Relaxed structures: Ti2O3

A uniaxial stress strained Ti2O3 along [1-100]. Positive strain is tensile. The atoms and the rest of the lattice relaxed, so that the only stress is the imposed one.

Ti2O3 (R-3c), -1.5% uniaxial strain along [1-100], relaxed in r2SCAN (VASP):
{"group": "C2/c", "cell": {"a": 8.705, "b": 5.121, "c": 5.463, "beta": 122.03}, "sites": [["O", "4e", 0, 0.4382, 0.25], ["O", "8f", 0.1577, 0.092, 0.7497], ["Ti", "8f", 0.0935, 0.2496, 0.0332]]}

Ti2O3 (R-3c), -1.5% uniaxial strain along [1-100], relaxed in PBEsol (VASP):
{"group": "C2/c", "cell": {"a": 8.606, "b": 5.071, "c": 5.463, "beta": 121.59}, "sites": [["O", "4e", 0, 0.4413, 0.25], ["O", "8f", 0.1567, 0.093, 0.75], ["Ti", "8f", 0.0942, 0.2493, 0.0361]]}

Ti2O3 (R-3c), +1.5% uniaxial strain along [1-100], relaxed in r2SCAN (VASP):
{"group": "C2/c", "cell": {"a": 8.971, "b": 5.084, "c": 5.466, "beta": 123.24}, "sites": [["O", "4e", 0, 0.4331, 0.25], ["O", "8f", 0.1568, 0.0934, 0.7507], ["Ti", "8f", 0.0952, 0.2505, 0.0333]]}

Ti2O3 (R-3c), +1.5% uniaxial strain along [1-100], relaxed in PBEsol (VASP):
{"group": "C2/c", "cell": {"a": 8.868, "b": 5.019, "c": 5.476, "beta": 122.75}, "sites": [["O", "4e", 0, 0.4355, 0.25], ["O", "8f", 0.1551, 0.0951, 0.7502], ["Ti", "8f", 0.0968, 0.2506, 0.0373]]}

Ti2O3 (R-3c), +3% uniaxial strain along [1-100], relaxed in r2SCAN (VASP):
{"group": "C2/c", "cell": {"a": 9.103, "b": 5.073, "c": 5.462, "beta": 123.8}, "sites": [["O", "4e", 0, 0.4315, 0.25], ["O", "8f", 0.1563, 0.094, 0.751], ["Ti", "8f", 0.096, 0.2506, 0.0335]]}

Ti2O3 (R-3c), +3% uniaxial strain along [1-100], relaxed in PBEsol (VASP):
{"group": "C2/c", "cell": {"a": 8.999, "b": 4.993, "c": 5.484, "beta": 123.3}, "sites": [["O", "4e", 0, 0.4331, 0.25], ["O", "8f", 0.1544, 0.096, 0.7506], ["Ti", "8f", 0.098, 0.2512, 0.038]]}

Ti2O3 (R-3c), +3% uniaxial strain along [1-100], other dimensions held, relaxed in r2SCAN (VASP):
{"group": "C2/c", "cell": {"a": 9.103, "b": 5.103, "c": 5.512, "beta": 123.41}, "sites": [["O", "4e", 0, 0.4329, 0.25], ["O", "8f", 0.156, 0.094, 0.7508], ["Ti", "8f", 0.0954, 0.2505, 0.0322]]}

Ti2O3 (R-3c), +3% uniaxial strain along [1-100], other dimensions held, relaxed in PBEsol (VASP):
{"group": "C2/c", "cell": {"a": 8.999, "b": 5.044, "c": 5.516, "beta": 122.94}, "sites": [["O", "4e", 0, 0.4355, 0.25], ["O", "8f", 0.1543, 0.0959, 0.7502], ["Ti", "8f", 0.0972, 0.2507, 0.037]]}
